Relaxed structures: La2Pd2O5

Films of La2Pd2O5 were cut with (110) or (101) faces. Each has the bulk's composition, and bare surfaces. The in-plane lattice was held at the bulk's, and all atoms relaxed.

La2Pd2O5 (P42/m), relaxed in HSE06:
{"group": "P4_2/m", "cell": {"a": 6.696, "c": 5.605}, "sites": [["La", "4j", 0.1077, 0.2631, 0], ["O", "2e", 0, 0, 0.25], ["O", "8k", 0.2037, 0.5958, 0.242], ["Pd", "4j", 0.3088, 0.4057, 0.5]]}

La2Pd2O5 (P42/m), relaxed in PBEsol:
{"group": "P4_2/m", "cell": {"a": 6.652, "c": 5.575}, "sites": [["La", "4j", 0.1077, 0.2635, 0], ["O", "2e", 0, 0, 0.25], ["O", "8k", 0.2004, 0.5937, 0.2424], ["Pd", "4j", 0.3108, 0.4048, 0.5]]}

The (110) surface of La2Pd2O5 (P42/m), 9.4 Å film, relaxed in HSE06:
36
Lattice="5.6048 0 0 0 9.4692 0 0 0 21.4029" pbc="T T F"
O 1.473 8.386 6.619
O 4.131 8.386 6.619
La 0 3.473 6.775
Pd 2.802 0.35 7.025
O 1.39 1.821 7.52
O 4.215 1.821 7.52
La 2.802 6.745 7.611
Pd 0 8.126 7.939
O 1.379 4.67 8.079
O 4.226 4.67 8.079
Pd 0 1.301 8.91
La 2.802 2.998 9.094
O 1.368 7.605 9.375
O 4.236 7.605 9.375
Pd 2.802 8.988 9.811
La 0 5.525 9.942
O 1.431 0.912 10.316
O 4.174 0.912 10.316
O 1.431 3.823 11.087
O 4.174 3.823 11.087
La 0 8.679 11.461
Pd 2.802 5.215 11.592
O 1.368 6.599 12.027
O 4.236 6.599 12.027
La 2.802 1.737 12.309
Pd 0 3.434 12.493
O 1.379 0.065 13.324
O 4.226 0.065 13.324
Pd 0 6.077 13.464
La 2.802 7.459 13.792
O 1.39 2.914 13.883
O 4.215 2.914 13.883
Pd 2.802 4.384 14.378
La 0 1.262 14.628
O 1.473 5.817 14.784
O 4.131 5.817 14.784

The (110) surface of La2Pd2O5 (P42/m), 9.4 Å film, relaxed in PBEsol:
36
Lattice="5.5745 0 0 0 9.4075 0 0 0 21.4029" pbc="T T F"
O 1.459 8.333 6.643
O 4.116 8.333 6.643
La 0 3.476 6.788
Pd 2.787 0.345 7.071
O 1.392 1.804 7.481
O 4.182 1.804 7.481
La 2.787 6.679 7.672
Pd 0 8.088 7.977
O 1.375 4.645 8.105
O 4.199 4.645 8.105
Pd 0 1.305 8.883
La 2.787 2.953 9.107
O 1.356 7.559 9.415
O 4.219 7.559 9.415
Pd 2.787 8.955 9.816
La 0 5.471 9.974
O 1.422 0.952 10.308
O 4.152 0.952 10.308
O 1.422 3.752 11.095
O 4.152 3.752 11.095
La 0 8.64 11.429
Pd 2.787 5.156 11.587
O 1.356 6.552 11.988
O 4.219 6.552 11.988
La 2.787 1.75 12.296
Pd 0 3.399 12.52
O 1.375 0.058 13.298
O 4.199 0.058 13.298
Pd 0 6.023 13.425
La 2.787 7.432 13.731
O 1.392 2.9 13.922
O 4.182 2.9 13.922
Pd 2.787 4.359 14.332
La 0 1.228 14.614
O 1.459 5.778 14.76
O 4.116 5.778 14.76

The (110) surface of La2Pd2O5 (P42/m), 9.4 Å film, relaxed in r2SCAN:
36
Lattice="5.6251 0 0 0 9.4903 0 0 0 21.4029" pbc="T T F"
O 1.475 8.406 6.61
O 4.15 8.406 6.61
La 0 3.492 6.756
Pd 2.813 0.347 7.034
O 1.4 1.821 7.483
O 4.225 1.821 7.483
La 2.813 6.745 7.625
Pd 0 8.161 7.944
O 1.386 4.683 8.074
O 4.24 4.683 8.074
Pd 0 1.307 8.886
La 2.813 2.989 9.091
O 1.37 7.624 9.389
O 4.255 7.624 9.389
Pd 2.813 9.022 9.811
La 0 5.527 9.954
O 1.436 0.939 10.313
O 4.19 0.939 10.313
O 1.436 3.806 11.09
O 4.19 3.806 11.09
La 0 8.708 11.449
Pd 2.813 5.214 11.592
O 1.37 6.612 12.014
O 4.255 6.612 12.014
La 2.813 1.756 12.312
Pd 0 3.438 12.516
O 1.386 0.062 13.329
O 4.24 0.062 13.329
Pd 0 6.075 13.459
La 2.813 7.491 13.778
O 1.4 2.924 13.92
O 4.225 2.924 13.92
Pd 2.813 4.399 14.369
La 0 1.253 14.647
O 1.475 5.829 14.793
O 4.15 5.829 14.793

The (101) surface of La2Pd2O5 (P42/m), 8.5 Å film, relaxed in HSE06:
36
Lattice="6.6957 0 0 0 8.7319 0 0 0 21.057" pbc="T T F"
O 3.74 4.741 6.706
Pd 4.483 2.958 6.848
O 5.417 1.171 7.026
O 0.115 6.206 7.299
La 0.656 8.355 7.55
Pd 4.076 8.651 7.642
La 1.705 4.55 7.842
O 1.351 2.124 7.9
O 2.721 7.237 8.182
La 4.926 5.682 8.621
O 3.964 3.159 8.718
O 5.408 8.142 9.062
Pd 2.687 1.724 9.322
O 6.618 4.241 9.403
La 6.003 1.994 9.502
O 1.331 0.373 9.885
Pd 2.062 7.241 10.088
O 2.698 5.34 10.159
O 3.998 1.317 10.898
Pd 4.633 8.147 10.969
O 5.365 6.284 11.172
La 0.693 4.662 11.555
O 0.077 2.416 11.654
Pd 4.009 4.933 11.735
O 1.288 7.246 11.995
O 2.732 3.498 12.339
La 1.769 0.974 12.436
O 3.975 8.151 12.875
La 4.99 2.107 13.215
O 5.345 4.533 13.158
Pd 2.619 6.738 13.415
La 6.039 7.033 13.508
O 6.581 0.451 13.758
O 1.279 5.486 14.031
Pd 2.213 3.699 14.209
O 2.956 1.916 14.351

The (101) surface of La2Pd2O5 (P42/m), 8.5 Å film, relaxed in PBEsol:
36
Lattice="6.6521 0 0 0 8.679 0 0 0 21.057" pbc="T T F"
O 3.72 4.707 6.707
Pd 4.451 2.928 6.894
O 5.39 1.191 7.041
O 0.116 6.172 7.308
La 0.683 8.313 7.548
Pd 4.041 8.63 7.669
O 1.322 2.118 7.91
La 1.691 4.529 7.862
O 2.712 7.176 8.194
La 4.896 5.671 8.632
O 3.904 3.19 8.768
O 5.416 8.089 9.089
Pd 2.674 1.722 9.328
O 6.577 4.223 9.409
La 5.96 1.978 9.502
O 1.321 0.376 9.893
Pd 2.054 7.195 10.1
O 2.685 5.291 10.157
O 3.967 1.326 10.901
Pd 4.598 8.101 10.957
O 5.331 6.241 11.164
O 0.075 2.394 11.648
La 0.692 4.638 11.555
Pd 3.978 4.895 11.729
O 1.236 7.206 11.968
O 2.748 3.426 12.29
La 1.756 0.945 12.425
O 3.94 8.119 12.863
O 5.33 4.498 13.147
La 4.962 2.087 13.195
Pd 2.612 6.666 13.388
La 5.969 6.982 13.509
O 6.536 0.445 13.749
O 1.262 5.426 14.016
Pd 2.201 3.688 14.163
O 2.932 1.909 14.35

The (101) surface of La2Pd2O5 (P42/m), 8.5 Å film, relaxed in r2SCAN:
36
Lattice="6.7107 0 0 0 8.7564 0 0 0 21.057" pbc="T T F"
O 3.747 4.76 6.689
Pd 4.488 2.965 6.856
O 5.428 1.2 7.02
O 0.113 6.23 7.28
La 0.674 8.381 7.523
Pd 4.072 8.702 7.642
La 1.701 4.564 7.827
O 1.343 2.131 7.885
O 2.728 7.25 8.175
La 4.933 5.716 8.616
O 3.952 3.194 8.737
O 5.441 8.166 9.067
Pd 2.695 1.732 9.317
O 6.632 4.256 9.396
La 6.015 1.996 9.501
O 1.334 0.377 9.888
Pd 2.072 7.261 10.093
O 2.707 5.345 10.154
O 4.004 1.33 10.903
Pd 4.639 8.171 10.964
O 5.377 6.299 11.169
La 0.695 4.679 11.556
O 0.078 2.419 11.661
Pd 4.016 4.943 11.74
O 1.27 7.266 11.99
O 2.759 3.481 12.32
La 1.777 0.959 12.441
O 3.982 8.182 12.882
La 5.01 2.112 13.23
O 5.368 4.545 13.172
Pd 2.638 6.73 13.415
La 6.037 7.051 13.534
O 6.597 0.445 13.777
O 1.283 5.476 14.037
Pd 2.222 3.71 14.201
O 2.964 1.915 14.368
